Relaxed structures from a DFT study of Zr on Al's site in AlAs (F-43m)

They can include metastable forms and reference structures, such as a clean host or a free molecule. Learned potentials proposed many of the starting structures, and made any amorphous part.

A periodic cell (Al26As27Zr, charge +1), relaxed in r2SCAN:
54
Lattice="-8.5181 0 8.5181 0 8.5181 8.5181 -8.5181 8.5181 0" pbc="T T T"
Al -2.853 2.864 0.032
Al -5.625 5.636 0.018
Al -5.68 2.855 2.841
Al -2.844 5.69 2.845
Al -2.884 0.042 2.881
Al -0.029 2.87 2.858
Al -8.502 5.634 2.892
Al -5.649 8.51 2.868
As -4.259 4.271 4.259
As -7.104 7.11 4.26
As -9.937 9.948 4.266
Al -5.636 0.042 5.635
Al -0.02 5.637 5.626
Al -8.491 2.862 5.665
Al -2.838 2.852 5.677
Al -11.348 5.684 5.689
Al -5.676 5.689 5.671
Al -8.52 8.523 5.686
Al -2.86 8.507 5.659
Al -5.684 11.351 5.686
As -7.098 4.281 7.093
As -9.936 7.107 7.1
As -4.268 7.109 7.099
As -12.767 9.949 7.097
As -7.102 9.943 7.101
As -9.935 12.786 7.1
Al -5.658 2.871 8.483
Al -2.894 5.637 8.494
Al -8.518 5.69 8.518
Al -11.35 8.524 8.515
Al -5.687 8.523 8.521
Al -8.518 11.357 8.517
Zr -8.5 16.928 8.535
As -9.94 4.282 9.941
As -12.772 7.11 9.934
As -7.101 7.107 9.936
As -9.934 9.943 9.934
As -4.271 9.951 9.938
As -12.791 12.764 9.948
As -7.103 12.787 9.933
As -15.564 10.018 9.984
As -10.061 15.517 10.051
Al -5.688 5.686 11.347
Al -8.515 8.524 11.35
Al -11.351 11.35 11.352
As -9.934 7.11 12.772
As -7.1 9.95 12.768
As -12.773 9.955 12.782
As -15.604 12.765 12.764
As -9.95 12.761 12.795
As -12.776 15.607 12.778
As -15.499 15.518 15.496
As -9.972 9.995 15.588
As -12.759 12.761 15.607

A periodic cell (Al26As27Zr, charge -1, atomic moments summing to 1.1 μB), relaxed in r2SCAN:
54
Lattice="-8.5181 0 8.5181 0 8.5181 8.5181 -8.5181 8.5181 0" pbc="T T T"
As -7.098 7.095 4.245
As -9.938 9.94 4.243
As -4.259 4.256 4.26
Al -8.528 2.877 5.65
Al -5.674 5.687 5.679
Al -8.518 8.514 5.662
Al -11.365 11.332 5.675
Al -8.506 14.162 5.685
As -7.092 4.271 7.094
As -9.939 7.106 7.098
As -4.24 7.096 7.099
As -12.796 9.937 7.1
As -7.092 9.929 7.093
As -9.943 12.75 7.093
Zr -8.523 0.048 8.5
Al -11.381 2.872 8.512
Al -8.518 5.679 8.52
Al -11.375 8.513 8.52
Al -5.659 8.515 8.519
Al -8.517 11.341 8.52
Al -14.172 11.387 8.531
Al -11.35 14.167 8.529
Al -5.679 14.165 8.514
As -9.943 4.271 9.947
As -12.792 7.094 9.941
As -7.096 7.107 9.941
As -9.943 9.928 9.945
As -4.239 9.938 9.94
As -12.769 12.791 9.943
As -7.091 12.751 9.946
As -15.521 10.068 10.034
As -9.985 15.527 9.989
Al -11.356 5.689 11.364
Al -14.192 8.535 11.365
Al -8.517 8.514 11.378
Al -5.672 11.328 11.367
Al -17.024 11.385 11.383
Al -11.361 11.358 11.361
Al -14.192 14.198 11.363
Al -8.527 14.169 11.355
Al -11.344 17.001 11.351
As -9.935 7.096 12.8
As -12.783 9.94 12.772
As -7.098 9.936 12.8
As -15.61 12.787 12.784
As -9.946 12.794 12.767
As -12.773 15.627 12.773
Al -11.373 8.538 14.183
Al -14.192 11.359 14.196
Al -11.363 14.198 14.194
Al -14.197 16.998 14.204
As -10.051 10.085 15.501
As -12.784 12.79 15.615
As -15.553 15.518 15.56

A periodic cell (Al26As27Zr, charge -3, atomic moments summing to 0.9 μB), relaxed in r2SCAN:
54
Lattice="-8.5181 0 8.5181 0 8.5181 8.5181 -8.5181 8.5181 0" pbc="T T T"
Al -2.733 2.671 0.212
As -7.114 7.118 4.211
As -4.263 4.278 4.255
As -9.936 9.939 4.257
Al -5.695 5.713 5.669
Al -2.775 8.386 5.741
Al -8.511 8.508 5.678
Al -11.35 11.359 5.686
Al -8.307 2.686 5.769
As -7.033 4.291 7.119
As -9.919 7.073 7.116
As -4.273 7.056 7.14
As -12.777 9.938 7.102
As -7.078 9.921 7.119
As -9.928 12.79 7.108
Al -8.492 5.655 8.544
Al -11.355 8.507 8.526
Al -8.506 11.357 8.531
Al -5.675 8.486 8.559
Al -14.201 11.34 8.575
Al -11.314 14.212 8.59
As -15.706 9.942 9.848
As -12.824 7.118 9.923
As -7.107 12.816 9.931
As -9.889 15.7 9.864
As -9.917 4.294 10.001
As -7.054 7.04 9.982
As -9.917 9.921 9.96
As -4.303 9.886 10.036
As -12.723 12.737 9.981
Al -11.366 5.714 11.34
Al -14.275 8.596 11.28
Al -5.696 11.364 11.343
Al -8.585 14.236 11.301
Al -8.478 8.483 11.363
Al -16.981 11.341 11.351
Al -14.136 14.139 11.421
Al -11.322 16.957 11.356
Al -11.311 11.326 11.457
As -7 9.883 12.736
As -9.896 7.054 12.764
As -12.784 9.833 12.771
As -15.574 12.737 12.831
As -9.789 12.738 12.812
As -12.708 15.554 12.847
Al -14.099 11.326 14.243
Al -16.964 14.213 14.242
Al -14.197 16.955 14.235
Al -11.305 14.059 14.251
As -10.503 10.522 15.037
As -15.69 15.7 15.672
As -12.737 12.729 15.77
Zr -9.061 9.051 16.497
Al -14.25 14.231 16.97

A periodic cell (Al26As27Zr, charge -2, atomic moments summing to 1.2 μB), relaxed in r2SCAN:
54
Lattice="-8.5181 0 8.5181 0 8.5181 8.5181 -8.5181 8.5181 0" pbc="T T T"
Al -8.519 5.68 2.845
Al -5.696 8.518 2.826
Al -11.345 8.487 2.864
As -4.251 4.262 4.267
As -7.094 7.096 4.266
As -9.931 9.941 4.265
Al -8.506 2.872 5.651
Al -5.678 5.683 5.698
Al -8.506 8.518 5.684
Al -2.854 8.482 5.653
Al -11.345 11.351 5.692
As -7.079 4.248 7.103
As -9.926 7.093 7.11
As -4.247 7.09 7.113
As -12.775 9.942 7.102
As -7.082 9.944 7.103
As -9.928 12.784 7.104
Al -11.392 2.881 8.522
Al -8.505 5.656 8.529
Al -11.355 8.518 8.525
Al -5.663 8.518 8.527
Al -8.506 11.363 8.526
Al -11.334 14.193 8.548
Al -14.19 11.34 8.559
As -12.776 7.098 9.937
As -7.089 7.099 9.943
As -9.932 9.944 9.947
As -12.775 12.773 9.939
As -9.934 4.248 9.955
As -4.234 9.937 9.952
As -15.575 9.963 9.982
As -7.086 12.785 9.951
As -9.983 15.548 10.016
Al -11.344 5.683 11.354
Al -8.506 8.52 11.367
Al -16.997 11.338 11.364
Al -5.671 11.341 11.364
Al -11.362 11.358 11.376
Al -14.187 14.18 11.364
As -9.921 7.089 12.774
As -12.794 9.917 12.756
As -7.083 9.937 12.797
As -15.612 12.774 12.771
As -9.928 12.794 12.769
As -12.774 15.616 12.787
Al -14.18 11.357 14.183
Al -17.006 14.191 14.206
Al -11.352 14.18 14.205
Al -14.185 17.004 14.214
As -10.153 10.144 15.401
As -12.798 12.799 15.624
As -15.566 15.556 15.571
Zr -8.668 8.6 16.905
Al -14.206 14.206 17.028

A periodic cell (Al26As27Zr, atomic moments summing to 0.6 μB), relaxed in r2SCAN:
54
Lattice="-8.5181 0 8.5181 0 8.5181 8.5181 -8.5181 8.5181 0" pbc="T T T"
Al -2.858 2.867 0.009
Al -5.638 5.64 0.006
Al -5.682 2.841 2.845
Al -2.867 0.006 2.861
As -7.104 7.111 4.245
As -4.262 4.27 4.258
As -9.938 9.947 4.251
Al -5.655 0.003 5.652
Al -2.843 2.84 5.672
Al -11.352 5.684 5.676
Al -5.69 5.689 5.669
Al -0.007 5.666 5.671
Al -8.519 8.527 5.671
Al -2.871 8.526 5.654
Al -5.68 11.361 5.679
As -7.107 4.273 7.089
As -9.938 7.111 7.093
As -4.271 7.105 7.09
As -7.098 9.944 7.096
As -12.782 9.95 7.094
As -9.943 12.778 7.096
Al -5.665 2.871 8.506
Al -2.88 5.646 8.505
Al -8.52 5.688 8.516
Al -11.361 8.525 8.512
Al -5.679 8.524 8.52
Al -8.52 11.359 8.515
Zr -8.511 17.014 8.514
As -9.938 4.274 9.942
As -12.774 7.107 9.939
As -7.104 7.11 9.938
As -9.941 9.944 9.935
As -4.263 9.952 9.94
As -12.791 12.78 9.94
As -7.098 12.778 9.935
As -15.529 10.037 10.022
As -10.058 15.533 10.005
Al -11.361 11.362 11.349
Al -8.522 2.869 11.378
Al -11.355 5.689 11.361
Al -5.689 5.684 11.354
Al -14.17 8.529 11.379
Al -8.521 8.526 11.361
Al -8.518 14.186 11.358
As -9.938 7.109 12.785
As -7.103 9.947 12.782
As -12.778 9.956 12.774
As -15.616 12.788 12.784
As -9.944 12.789 12.763
As -12.778 15.614 12.773
Al -8.524 11.386 14.171
As -10.032 10.033 15.53
As -15.499 15.521 15.538
As -12.764 12.775 15.606

A periodic cell (Al63As64Zr, charge +1), relaxed in r2SCAN:
128
Lattice="-11.3574 0 11.3574 0 11.3574 11.3574 -11.3574 11.3574 0" pbc="T T T"
Al -2.873 2.871 0.024
Al -5.676 5.671 0.011
Al -8.469 8.468 0.019
Al -5.685 2.844 2.847
Al -8.513 5.673 2.845
Al -2.845 5.685 2.845
Al -5.673 8.511 2.843
Al -2.887 0.021 2.886
Al -0.022 2.875 2.876
Al -11.34 8.467 2.888
Al -8.479 11.336 2.878
As -4.261 4.262 4.259
As -7.099 7.1 4.259
As -9.94 9.937 4.266
As -12.778 12.776 4.268
Al -5.679 0.005 5.678
Al -8.512 2.843 5.673
Al -2.847 2.844 5.683
Al -11.347 5.671 5.681
Al -5.68 5.68 5.678
Al -0.01 5.672 5.677
Al -14.197 8.514 5.69
Al -8.515 8.511 5.684
Al -2.844 8.511 5.672
Al -5.678 11.342 5.68
Al -11.359 11.355 5.691
Al -8.52 14.191 5.685
As -7.098 4.262 7.096
As -9.94 7.099 7.099
As -4.26 7.099 7.097
As -12.779 9.937 7.101
As -7.102 9.935 7.101
As -15.617 12.777 7.097
As -9.939 12.777 7.101
As -12.781 15.614 7.098
Al -8.471 0.021 8.47
Al -5.674 2.844 8.51
Al -11.335 2.871 8.485
Al -14.193 5.677 8.522
Al -8.513 5.685 8.512
Al -2.846 5.673 8.511
Al -17.025 8.514 8.518
Al -11.356 8.518 8.52
Al -5.686 8.51 8.513
Al -0.02 8.468 8.469
Al -2.874 11.334 8.484
Al -14.197 11.359 8.518
Al -8.521 11.354 8.52
Al -11.362 14.194 8.518
Al -5.683 14.19 8.521
Al -8.517 17.021 8.518
As -9.938 4.269 9.936
As -12.778 7.1 9.937
As -7.101 7.099 9.938
As -15.613 9.937 9.936
As -9.94 9.938 9.938
As -4.269 9.936 9.938
As -18.446 12.776 9.936
As -12.778 12.776 9.937
As -7.102 12.777 9.938
As -15.616 15.614 9.933
As -9.938 15.611 9.937
As -12.776 18.446 9.938
Al -8.481 2.875 11.333
Al -5.681 5.672 11.346
Al -2.889 8.468 11.336
Al -11.358 5.689 11.357
Al -14.195 8.518 11.358
Al -8.521 8.518 11.356
Al -17.023 11.355 11.356
Al -11.358 11.357 11.357
Al -5.693 11.355 11.358
Al -14.197 14.194 11.353
Al -8.519 14.194 11.36
Al -11.358 17.02 11.357
Zr -11.349 22.656 11.366
As -12.778 4.269 12.778
As -15.615 7.099 12.776
As -9.938 7.1 12.777
As -18.448 9.937 12.775
As -12.777 9.938 12.775
As -7.103 9.937 12.778
As -21.231 12.845 12.839
As -15.613 12.777 12.776
As -9.938 12.777 12.777
As -4.27 12.776 12.778
As -18.445 15.624 12.781
As -12.778 15.611 12.776
As -7.101 15.614 12.78
As -15.635 18.435 12.786
As -9.94 18.447 12.776
As -12.874 21.203 12.87
Al -8.521 5.679 14.193
Al -11.359 8.518 14.194
Al -5.69 8.514 14.196
Al -14.195 11.354 14.194
Al -8.519 11.358 14.196
Al -17.03 14.191 14.195
Al -11.355 14.194 14.196
Al -14.198 17.021 14.197
As -12.776 7.099 15.615
As -15.614 9.935 15.613
As -9.937 9.937 15.613
As -18.443 12.78 15.629
As -12.777 12.777 15.613
As -7.099 12.776 15.617
As -21.29 15.624 15.627
As -15.618 15.61 15.619
As -9.935 15.614 15.615
As -18.457 18.448 15.615
As -12.787 18.434 15.634
As -15.633 21.283 15.632
Al -8.519 8.514 17.025
Al -11.357 11.355 17.023
Al -14.194 14.189 17.032
Al -17.036 17.031 17.036
As -12.776 9.936 18.447
As -15.627 12.777 18.446
As -9.938 12.776 18.446
As -12.781 15.621 18.447
As -21.286 18.435 18.438
As -18.44 21.283 18.44
As -18.453 15.61 18.454
As -15.615 18.447 18.458
As -12.832 12.834 21.242
As -21.201 21.203 21.199
As -15.626 15.621 21.292
As -18.438 18.434 21.286

A periodic cell (Al63As64Zr, atomic moments summing to 0.6 μB), relaxed in r2SCAN:
128
Lattice="-11.3574 0 11.3574 0 11.3574 11.3574 -11.3574 11.3574 0" pbc="T T T"
Al -5.674 5.676 0.004
Al -8.474 8.476 0.001
Al -5.684 2.841 2.844
Al -8.518 5.677 2.84
Al -2.836 5.678 2.843
Al -5.672 8.514 2.842
Al -11.358 14.217 2.863
As -4.259 4.26 4.26
As -7.098 7.099 4.259
As -9.939 9.939 4.257
As -12.779 12.776 4.257
Al -5.678 0 5.679
Al -8.519 2.84 5.679
Al -2.838 2.84 5.679
Al -5.679 5.678 5.679
Al -14.196 8.518 5.68
Al -8.52 8.516 5.678
Al -2.837 8.516 5.68
Al -11.358 11.357 5.677
Al -5.678 11.355 5.679
Al -8.516 14.194 5.682
Al -11.355 17.034 5.682
As -7.099 4.26 7.098
As -9.94 7.098 7.095
As -4.26 7.099 7.098
As -12.777 9.94 7.098
As -7.1 9.938 7.095
As -15.616 12.78 7.094
As -9.939 12.776 7.098
As -12.777 15.618 7.098
Al -5.673 2.841 8.515
Al -14.195 5.68 8.52
Al -8.521 5.678 8.515
Al -2.839 5.677 8.517
Al -17.024 8.515 8.516
Al -11.357 8.518 8.516
Al -5.686 8.514 8.515
Al -19.837 11.352 8.485
Al -14.197 11.359 8.515
Al -8.518 11.356 8.517
Al -2.881 11.355 8.482
Al -11.357 14.196 8.517
Al -5.685 14.196 8.519
Al -8.515 17.032 8.521
Al -11.356 19.853 8.501
As -9.938 4.259 9.938
As -12.775 7.101 9.938
As -7.103 7.096 9.935
As -15.613 9.94 9.937
As -9.938 9.939 9.937
As -4.269 9.934 9.935
As -18.449 12.781 9.932
As -12.776 12.777 9.937
As -7.1 12.776 9.94
As -15.616 15.619 9.937
As -9.938 15.615 9.939
As -12.777 18.455 9.939
Zr -11.352 0.003 11.356
Al -11.357 5.679 11.358
Al -5.682 5.677 11.353
Al -14.196 8.517 11.359
Al -8.518 8.517 11.357
Al -2.88 8.478 11.357
Al -17.034 11.357 11.355
Al -11.357 11.357 11.358
Al -5.681 11.357 11.36
Al -19.838 14.229 11.356
Al -14.197 14.196 11.355
Al -8.517 14.196 11.36
Al -2.877 14.228 11.36
Al -11.357 17.033 11.358
As -12.777 4.259 12.777
As -15.612 7.096 12.78
As -9.939 7.101 12.777
As -18.446 9.935 12.78
As -12.776 9.938 12.778
As -7.102 9.939 12.778
As -15.614 12.776 12.775
As -9.938 12.777 12.778
As -4.267 12.781 12.784
As -18.437 15.634 12.782
As -12.777 15.615 12.776
As -7.098 15.619 12.778
As -15.643 18.437 12.783
As -9.938 18.455 12.776
As -21.187 12.861 12.867
As -12.884 21.213 12.85
Al -8.518 5.68 14.196
Al -11.358 8.518 14.2
Al -5.689 8.515 14.199
Al -19.833 11.356 14.235
Al -14.197 11.356 14.198
Al -8.517 11.359 14.2
Al -2.876 11.353 14.23
Al -17.028 14.197 14.196
Al -11.357 14.196 14.198
Al -14.198 17.033 14.193
Al -11.359 19.855 14.212
As -12.774 7.097 15.621
As -15.615 9.937 15.62
As -9.938 9.94 15.618
As -18.432 12.785 15.634
As -12.775 12.776 15.617
As -7.099 12.779 15.621
As -21.291 15.627 15.628
As -15.614 15.618 15.617
As -9.938 15.618 15.617
As -12.78 18.447 15.623
As -18.46 18.453 15.619
As -15.639 21.288 15.634
Al -8.518 8.517 17.035
Al -11.356 11.357 17.038
Al -14.198 14.194 17.033
Al -17.035 17.035 17.036
Al -11.359 17.035 17.033
As -15.638 12.784 18.439
As -12.781 15.626 18.445
As -21.291 18.445 18.449
As -18.433 21.287 18.438
As -12.776 9.938 18.458
As -9.935 12.776 18.458
As -18.456 15.617 18.455
As -15.611 18.453 18.453
Al -11.357 14.217 19.853
As -12.884 12.86 21.207
As -21.186 21.207 21.219
As -15.634 15.633 21.29
As -18.428 18.435 21.289

A periodic cell (Al26As27Zr, charge +1), relaxed in HSE06:
54
Lattice="-8.5181 0 8.5181 0 8.5181 8.5181 -8.5181 8.5181 0" pbc="T T T"
Al -2.85 2.857 0.03
Al -5.633 5.643 0.024
Al -5.678 2.853 2.841
Al -2.88 0.045 2.878
Al -0.028 2.864 2.855
Al -8.499 5.644 2.883
Al -5.66 8.515 2.857
As -4.26 4.273 4.258
As -7.1 7.112 4.261
As -9.934 9.947 4.27
Al -5.639 0.045 5.638
Al -0.025 5.645 5.634
Al -8.493 2.855 5.67
Al -2.84 2.852 5.675
Al -11.348 5.681 5.687
Al -5.679 5.686 5.676
Al -8.519 8.522 5.687
Al -2.85 8.513 5.669
Al -5.681 11.35 5.683
As -7.102 4.278 7.099
As -9.938 7.107 7.097
As -4.266 7.112 7.097
As -12.764 9.948 7.099
As -7.1 9.945 7.098
As -9.933 12.78 7.101
Al -5.662 2.864 8.486
Al -2.884 5.644 8.489
Al -8.518 5.695 8.518
Al -11.348 8.523 8.518
Al -5.688 8.523 8.518
Al -8.518 11.352 8.518
Zr -8.501 16.921 8.537
As -9.936 4.278 9.935
As -12.772 7.112 9.938
As -7.097 7.107 9.938
As -9.938 9.945 9.937
As -4.273 9.948 9.935
As -12.786 12.768 9.941
As -7.105 12.783 9.934
As -15.585 10.004 9.964
As -10.049 15.536 10.037
Al -5.687 5.682 11.349
Al -8.518 8.522 11.348
Al -11.358 5.685 11.358
Al -11.353 11.351 11.355
As -9.939 7.113 12.772
As -12.773 9.944 12.781
As -7.102 9.949 12.764
As -15.612 12.767 12.769
As -9.941 12.764 12.79
As -12.777 15.612 12.777
As -15.512 15.535 15.509
As -9.952 9.981 15.608
As -12.764 12.765 15.614

A periodic cell (Al26As27Zr, net moment 1 μB), relaxed in HSE06:
54
Lattice="-8.5181 0 8.5181 0 8.5181 8.5181 -8.5181 8.5181 0" pbc="T T T"
Al -2.852 2.856 0.007
Al -2.859 0.011 2.853
Al -0.009 2.858 2.85
As -7.105 7.112 4.242
As -4.263 4.269 4.256
As -9.939 9.945 4.255
Al -5.664 0.01 5.661
Al -2.837 2.847 5.674
Al -8.52 2.855 5.666
Al -11.354 5.685 5.672
Al -5.689 5.688 5.67
Al -0.002 5.668 5.667
Al -8.52 8.523 5.673
As -7.105 4.274 7.092
As -9.941 7.109 7.093
As -4.269 7.107 7.09
As -12.774 9.95 7.09
As -7.101 9.945 7.095
As -9.938 12.788 7.099
Al -5.671 2.859 8.505
Al -14.157 5.645 8.52
Al -2.881 5.65 8.509
Al -8.521 5.689 8.516
Al -11.36 8.524 8.514
Al -5.681 8.524 8.517
Al -8.52 11.361 8.516
Zr -8.509 17.009 8.514
As -9.939 4.273 9.937
As -12.774 7.106 9.94
As -7.1 7.108 9.937
As -9.94 9.944 9.935
As -4.268 9.95 9.941
As -12.798 12.775 9.935
As -7.104 12.789 9.933
As -15.547 10.024 10.004
As -10.047 15.546 9.99
Al -11.36 11.364 11.349
Al -11.353 5.688 11.362
Al -5.685 5.686 11.358
Al -14.176 8.534 11.371
Al -8.521 8.522 11.358
Al -5.688 11.364 11.358
Al -8.526 14.191 11.36
As -9.938 7.113 12.787
As -7.105 9.945 12.777
As -12.778 9.956 12.774
As -15.621 12.779 12.774
As -9.936 12.78 12.773
As -12.78 15.632 12.775
Al -11.382 8.534 14.181
Al -14.197 11.363 14.199
As -15.512 15.533 15.549
As -10.012 10.016 15.552
As -12.758 12.773 15.612

A periodic cell (Al26As27Zr, charge -1, net moment 2 μB), relaxed in HSE06:
54
Lattice="-8.5181 0 8.5181 0 8.5181 8.5181 -8.5181 8.5181 0" pbc="T T T"
As -7.102 7.097 4.246
As -9.941 9.935 4.247
As -4.258 4.259 4.261
Al -5.676 5.688 5.679
Al -8.519 8.515 5.667
Al -11.36 11.338 5.677
Al -8.502 14.168 5.683
As -7.093 4.268 7.095
As -9.938 7.104 7.099
As -4.244 7.096 7.104
As -12.79 9.935 7.096
As -7.095 9.931 7.097
As -9.94 12.762 7.097
Zr -8.524 0.062 8.502
Al -8.517 5.678 8.52
Al -11.37 8.515 8.518
Al -5.664 8.515 8.522
Al -8.517 11.348 8.52
Al -14.176 11.375 8.526
Al -11.351 14.171 8.535
Al -5.678 14.168 8.506
As -9.941 4.268 9.945
As -12.79 7.096 9.936
As -7.097 7.104 9.94
As -9.94 9.931 9.943
As -4.244 9.934 9.944
As -12.777 12.785 9.938
As -7.094 12.762 9.943
As -15.523 10.057 10.033
As -9.978 15.535 9.983
Al -11.344 16.998 11.349
Al -11.357 5.688 11.361
Al -14.188 8.533 11.368
Al -8.515 8.515 11.373
Al -5.674 11.337 11.363
Al -17.028 11.375 11.38
Al -11.358 11.361 11.358
Al -14.191 14.2 11.362
Al -8.533 14.17 11.357
As -9.932 7.096 12.794
As -12.78 9.944 12.774
As -7.093 9.934 12.793
As -15.614 12.784 12.776
As -9.941 12.785 12.777
As -12.775 15.634 12.776
Al -11.373 8.533 14.182
Al -14.196 11.36 14.196
Al -8.523 11.382 14.174
Al -11.361 14.2 14.193
Al -14.202 16.998 14.208
As -10.048 10.073 15.504
As -12.776 12.784 15.615
As -15.565 15.529 15.57
Al -11.379 11.38 17.033

A periodic cell (Al26As27Zr, net moment 1 μB), relaxed in HSE06:
54
Lattice="-8.5181 0 8.5181 0 8.5181 8.5181 -8.5181 8.5181 0" pbc="T T T"
Al -5.678 2.846 2.841
Al -2.862 0.013 2.864
As -7.104 7.112 4.247
As -4.258 4.272 4.257
As -9.938 9.946 4.257
Al -5.653 0.012 5.654
Al -2.838 2.847 5.675
Al -8.511 2.855 5.669
Al -11.35 5.677 5.681
Al -5.68 5.695 5.67
Al -8.521 8.523 5.676
Al -5.677 11.351 5.682
As -7.095 4.279 7.088
As -9.936 7.105 7.097
As -4.259 7.108 7.096
As -12.776 9.948 7.093
As -7.1 9.94 7.1
As -9.938 12.785 7.097
Al -11.36 2.855 8.529
Al -5.67 2.86 8.507
Al -14.146 5.637 8.519
Al -2.883 5.644 8.517
Al -8.517 5.684 8.517
Al -11.358 8.523 8.512
Al -5.676 8.523 8.521
Al -8.518 11.361 8.516
Zr -8.508 16.947 8.52
As -9.939 4.279 9.945
As -12.776 7.109 9.937
As -7.098 7.106 9.937
As -9.934 9.94 9.933
As -4.26 9.947 9.941
As -12.792 12.764 9.941
As -7.098 12.784 9.937
As -15.57 10.028 9.982
As -10.053 15.517 10.03
Al -8.524 2.859 11.369
Al -11.355 5.695 11.363
Al -5.683 5.679 11.354
Al -14.188 8.533 11.362
Al -8.514 8.523 11.358
Al -11.355 11.352 11.352
Al -8.522 14.17 11.386
As -9.93 7.111 12.785
As -12.774 9.944 12.776
As -7.097 9.945 12.778
As -15.61 12.768 12.771
As -9.94 12.764 12.783
As -12.775 15.614 12.777
Al -11.362 8.531 14.192
Al -17.031 14.171 14.169
As -15.494 15.51 15.524
As -9.981 10.02 15.575
As -12.755 12.758 15.611

A periodic cell (Al26As27Zr, charge -3, net moment 2 μB), relaxed in HSE06:
54
Lattice="-8.5181 0 8.5181 0 8.5181 8.5181 -8.5181 8.5181 0" pbc="T T T"
Al -2.731 2.668 0.219
As -7.108 7.114 4.211
As -4.263 4.278 4.255
As -9.938 9.94 4.255
Al -5.69 5.71 5.672
Al -2.781 8.384 5.734
Al -8.512 8.509 5.672
Al -11.352 11.361 5.683
Al -8.301 2.688 5.766
As -7.03 4.287 7.124
As -9.923 7.079 7.112
As -4.268 7.053 7.143
As -12.78 9.939 7.099
As -7.084 9.923 7.115
As -9.931 12.792 7.105
Al -8.498 5.657 8.538
Al -11.362 8.508 8.526
Al -8.508 11.362 8.529
Al -5.674 8.49 8.552
Al -14.202 11.332 8.581
Al -11.31 14.213 8.597
As -15.723 9.923 9.831
As -9.874 15.72 9.847
As -12.825 7.113 9.927
As -7.105 12.816 9.934
As -9.912 4.29 10.004
As -7.062 7.047 9.974
As -9.919 9.922 9.955
As -4.302 9.881 10.039
As -12.723 12.734 9.989
Al -11.364 5.711 11.345
Al -14.278 8.599 11.276
Al -16.975 11.333 11.35
Al -5.692 11.364 11.347
Al -8.589 14.243 11.297
Al -8.485 8.488 11.364
Al -14.141 14.146 11.416
Al -11.318 16.952 11.356
Al -11.307 11.324 11.464
As -6.997 9.878 12.738
As -9.893 7.05 12.769
As -12.785 9.832 12.772
As -15.566 12.734 12.832
As -9.78 12.735 12.815
As -12.705 15.545 12.85
Al -14.092 11.326 14.249
Al -16.955 14.214 14.247
Al -14.198 16.948 14.24
Al -11.302 14.05 14.256
As -10.51 10.527 15.028
As -15.708 15.721 15.688
As -12.73 12.724 15.781
Zr -9.069 9.063 16.489
Al -14.254 14.236 16.965

A periodic cell (Al26As27Zr, charge -2, net moment 3 μB), relaxed in HSE06:
54
Lattice="-8.5181 0 8.5181 0 8.5181 8.5181 -8.5181 8.5181 0" pbc="T T T"
Al -2.864 2.869 0.007
As -4.25 4.268 4.266
As -7.094 7.1 4.256
As -9.93 9.936 4.265
Al -8.503 2.865 5.656
Al -5.685 5.685 5.697
Al -8.504 8.514 5.685
Al -2.841 8.483 5.671
Al -11.345 11.347 5.693
As -7.082 4.25 7.11
As -9.932 7.096 7.106
As -4.249 7.087 7.116
As -12.776 9.934 7.106
As -7.082 9.949 7.098
As -9.928 12.781 7.104
Al -8.507 5.666 8.528
Al -11.353 8.515 8.531
Al -5.669 8.516 8.522
Al -8.507 11.361 8.527
Al -11.323 14.2 8.546
Al -14.196 11.334 8.558
As -12.786 7.1 9.937
As -7.083 7.096 9.946
As -12.776 12.778 9.923
As -7.09 12.788 9.947
As -9.928 4.249 9.953
As -9.936 9.949 9.952
As -4.242 9.931 9.953
As -15.584 9.963 9.974
As -9.963 15.558 9.997
Al -11.342 5.688 11.347
Al -14.219 8.527 11.339
Al -8.51 8.515 11.362
Al -16.999 11.333 11.359
Al -5.675 11.345 11.361
Al -11.37 11.361 11.375
Al -14.184 14.176 11.367
Al -8.524 14.199 11.358
Al -11.333 17.001 11.366
As -9.92 7.089 12.779
As -12.784 9.909 12.768
As -7.083 9.93 12.79
As -15.627 12.778 12.77
As -9.927 12.786 12.774
As -12.773 15.632 12.783
Al -14.181 11.361 14.178
Al -17.009 14.199 14.218
Al -11.355 14.181 14.2
Al -14.197 16.999 14.222
As -10.129 10.131 15.422
As -12.788 12.791 15.628
As -15.581 15.566 15.587
Zr -8.657 8.607 16.914
Al -14.212 14.207 17.023

A periodic cell (Al26As27Zr, charge +1), relaxed in DD-RSH-CAM:
54
Lattice="-8.5181 0 8.5181 0 8.5181 8.5181 -8.5181 8.5181 0" pbc="T T T"
Al -2.85 2.856 0.03
Al -5.633 5.643 0.025
Al -5.679 2.853 2.841
Al -2.88 0.046 2.879
Al -0.028 2.864 2.855
Al -8.498 5.644 2.883
Al -5.66 8.515 2.857
As -4.26 4.273 4.258
As -7.1 7.113 4.261
As -9.934 9.948 4.27
Al -5.639 0.047 5.638
Al -0.026 5.645 5.634
Al -8.493 2.855 5.671
Al -2.84 2.852 5.675
Al -11.348 5.681 5.687
Al -5.679 5.686 5.676
Al -8.518 8.522 5.687
Al -2.85 8.514 5.67
Al -5.681 11.35 5.684
As -7.102 4.279 7.099
As -9.938 7.107 7.098
As -4.266 7.112 7.096
As -12.763 9.948 7.099
As -7.1 9.945 7.098
As -9.933 12.78 7.101
Al -5.662 2.864 8.485
Al -2.884 5.644 8.488
Al -8.518 5.694 8.518
Al -11.348 8.522 8.518
Al -5.688 8.522 8.518
Al -8.518 11.351 8.518
Zr -8.5 16.917 8.537
As -9.936 4.278 9.935
As -12.772 7.113 9.938
As -7.097 7.107 9.938
As -9.938 9.945 9.937
As -4.274 9.948 9.935
As -12.786 12.768 9.941
As -7.105 12.783 9.933
As -15.586 10.004 9.963
As -10.05 15.535 10.039
Al -5.687 5.682 11.349
Al -8.518 8.522 11.348
Al -11.358 5.685 11.358
Al -11.353 11.351 11.354
As -9.939 7.113 12.772
As -12.773 9.944 12.781
As -7.103 9.949 12.764
As -15.612 12.767 12.769
As -9.941 12.764 12.79
As -12.777 15.612 12.777
As -15.511 15.534 15.508
As -9.951 9.981 15.609
As -12.764 12.765 15.614
